Relaxed structures: YbZn11

One point defect at a time was put into YbZn11: Yb-on-Zn antisite (site 1 of 3); Yb-on-Zn antisite (site 2 of 3). The perfect cell has 24 atoms. Its lattice was held, and the atoms relaxed.

YbZn11 (I41/amd), relaxed in r2SCAN:
{"group": "I4_1/amd", "origin": 2, "cell": {"a": 10.457, "c": 6.707}, "sites": [["Yb", "4b", 0, 0.25, 0.375], ["Zn", "4a", 0, 0.25, 0.875], ["Zn", "8c", 0, 0, 0], ["Zn", "32i", 0.1214, 0.0446, 0.6776]]}

YbZn11 (I41/amd), relaxed in PBEsol:
{"group": "I4_1/amd", "origin": 2, "cell": {"a": 10.395, "c": 6.681}, "sites": [["Yb", "4b", 0, 0.25, 0.375], ["Zn", "4a", 0, 0.25, 0.875], ["Zn", "8c", 0, 0, 0], ["Zn", "32i", 0.1211, 0.0448, 0.6767]]}

A neutral Yb-on-Zn antisite (site 1 of 3) in YbZn11 (I41/amd), 24-atom cell, relaxed in r2SCAN:
{"group": "I-4m2", "cell": {"a": 10.457, "c": 6.707}, "sites": [["Yb", "2a", 0, 0, 0], ["Yb", "2b", 0, 0, 0.5], ["Yb", "2c", 0, 0.5, 0.25], ["Zn", "2d", 0, 0.5, 0.75], ["Zn", "8i", 0, 0.2591, 0.6241], ["Zn", "16j", 0.1213, 0.2946, 0.946], ["Zn", "16j", 0.1221, 0.2105, 0.2978]]}

A neutral Yb-on-Zn antisite (site 1 of 3) in YbZn11 (I41/amd), 24-atom cell, relaxed in PBEsol:
{"group": "I-4m2", "cell": {"a": 10.395, "c": 6.681}, "sites": [["Yb", "2a", 0, 0, 0], ["Yb", "2b", 0, 0, 0.5], ["Yb", "2c", 0, 0.5, 0.25], ["Zn", "2d", 0, 0.5, 0.75], ["Zn", "8i", 0, 0.259, 0.624], ["Zn", "16j", 0.121, 0.2947, 0.9469], ["Zn", "16j", 0.1219, 0.2099, 0.2974]]}

A neutral Yb-on-Zn antisite (site 2 of 3) in YbZn11 (I41/amd), 24-atom cell, relaxed in r2SCAN:
24
Lattice="0 0 6.7071 5.2286 5.2286 3.3535 -5.2286 5.2286 3.3535" pbc="T T T"
Zn -1.279 2.204 2.007
Zn 1.25 2.204 2.007
Zn -0.014 0.443 3.362
Zn -2.161 3.919 3.816
Zn 2.132 3.919 3.816
Zn -0.014 2.809 4.243
Zn -0.014 5.311 4.969
Zn -2.973 5.074 5.875
Zn 2.944 5.074 5.875
Zn -1.419 7.109 6.267
Zn 1.39 7.109 6.267
Zn -1.305 3.148 6.39
Zn 1.276 3.148 6.39
Yb -0.014 10.432 6.857
Zn -3.228 6.501 8.073
Zn 3.199 6.501 8.073
Zn -2.809 4.106 8.224
Zn 2.78 4.106 8.224
Yb -0.014 5.259 8.442
Zn -1.283 8.056 8.526
Zn 1.255 8.056 8.526
Zn -2.213 6.427 10.421
Zn 2.184 6.427 10.421
Yb -0.014 8.266 10.904

A neutral Yb-on-Zn antisite (site 2 of 3) in YbZn11 (I41/amd), 24-atom cell, relaxed in PBEsol:
24
Lattice="0 0 6.681 5.1974 5.1974 3.3405 -5.1974 5.1974 3.3405" pbc="T T T"
Zn -1.271 2.188 1.991
Zn 1.242 2.188 1.991
Zn -0.014 0.424 3.348
Zn -2.158 3.894 3.793
Zn 2.13 3.894 3.793
Zn -0.014 2.797 4.211
Zn -0.014 5.277 4.944
Zn -2.954 5.047 5.845
Zn 2.926 5.047 5.845
Zn -1.402 7.053 6.26
Zn 1.374 7.053 6.26
Zn -1.288 3.137 6.363
Zn 1.259 3.137 6.363
Yb -0.014 10.368 6.826
Zn -3.218 6.466 8.051
Zn 3.189 6.466 8.051
Zn -2.792 4.087 8.182
Zn 2.764 4.087 8.182
Yb -0.014 5.224 8.415
Zn -1.269 8.013 8.506
Zn 1.24 8.013 8.506
Zn -2.192 6.392 10.378
Zn 2.164 6.392 10.378
Yb -0.014 8.209 10.884
